Li6Mn5SbO12 (C2/m)

The starting structure is Materials Project mp-760026.

Method
VASP relaxed the atoms and the lattice in PBE+U, with PBE PAW potentials (Li_sv, O, Mn_pv, Sb), a 520 eV cutoff, Gaussian smearing of 0.05 eV, U = 3.9 eV on Mn d and 5×5×2 k-points along the computed cell's own vectors. r2SCAN was run once at that geometry, with no U, from the same starting spins. The spins are collinear and spin–orbit coupling is left out, so no moment has an orbital part. An atom's moment is the part within a sphere round it, so the atoms' moments needn't add up to the cell's. In a test, such moments on V to Ni lay typically 0.2 to 0.4 μB from measured ordered moments. In a test, a search of spin orders like the one below ended with antiparallel spins for three in four known antiferromagnets, and with parallel ones for seven in eight ferromagnets.

Computing times, on virtual CPUs of a shared Intel Xeon server
Method | k-points | Work | Runs | Total CPU time
PBE+U (VASP) | 5×5×2 | 1 cell of 24 atoms, relaxed | 5 | 1.9 h
r2SCAN (VASP) | 5×5×2 | 1 cell of 24 atoms, fixed geometry | 1 | 5.3 h
A total includes any relaxation, mostly from another method's geometry, and further runs for band edges, spin states, other properties or references, whose cells and meshes can differ.

The PBE+U formation energy is against the pure elements, each relaxed by the same method but with no U on Mn. It includes the fitted corrections of Wang et al. (2021) that the Materials Project uses: −0.687 eV for each O and −1.668 eV for each Mn. In a test on known compounds, such values lay typically 0.05 eV per atom from measured enthalpies, and over 0.18 in one case of ten. It doesn't show whether the crystal is stable against other compounds.

Results
Property | Method and value
Net spin moment of the 24-atom cell | PBE+U gives 22.00 μB, r2SCAN gives 22.00 μB
Formation energy | PBE+U gives −2.118 eV/atom
Volume | PBE+U gives 10.87 Å³ per atom

In PBE+U the state given has parallel spins, and a gap at the computed k-points. Its spins started with sizes of 5 μB on Mn. The crystal was first relaxed from a start with parallel spins, and two other patterns of signs were then tried at that geometry. The first state is the one given. The nearest other had antiparallel spins that don't cancel, with a net moment of 4.99 μB for this cell, and lay 11 meV per atom of Mn above it. An order that wasn't tried may lie lower. The relaxation kept the symmetry of the atoms and their starting spins. Any distortions of under 0.02 Å were then averaged out.

Structure
The crystal is monoclinic (C2/m). Its 24-atom cell in POSCAR format:
Li6Mn5SbO12
1.0
2.7723 -4.5391 -0.0704
2.7723 4.5391 -0.0704
-1.423 0 10.4001
Li O Mn Sb
6 12 5 1
Direct
0.0768 0.416 0.2863
0.256 0.256 0.7163
0.584 0.9232 0.7137
0.416 0.0768 0.2863
0.744 0.744 0.2837
0.9232 0.584 0.7137
0.9832 0.6612 0.8945
0.3388 0.0168 0.1055
0.2209 0.5807 0.6161
0.0921 0.0921 0.3911
0.4193 0.7791 0.3839
0.289 0.289 0.8997
0.711 0.711 0.1003
0.5807 0.2209 0.6161
0.9079 0.9079 0.6089
0.7791 0.4193 0.3839
0.6612 0.9832 0.8945
0.0168 0.3388 0.1055
0.1669 0.8331 0.5
0.5 0.5 0.5
0.8331 0.1669 0.5
0.3329 0.6671 0
0.6671 0.3329 0
0 0 0

Spin moments in μB, in the same order of atoms:
PBE+U: 0.00 0.00 0.00 0.00 0.00 0.00 0.00 0.00 0.06 −0.02 0.06 −0.02 −0.02 0.06 −0.02 0.06 0.00 0.00 3.89 4.59 3.89 4.32 4.32 0.03
r2SCAN: 0.00 0.00 0.00 0.00 0.00 0.00 0.04 0.04 0.11 0.03 0.11 0.03 0.03 0.11 0.03 0.11 0.04 0.04 3.77 4.47 3.77 4.18 4.18 0.03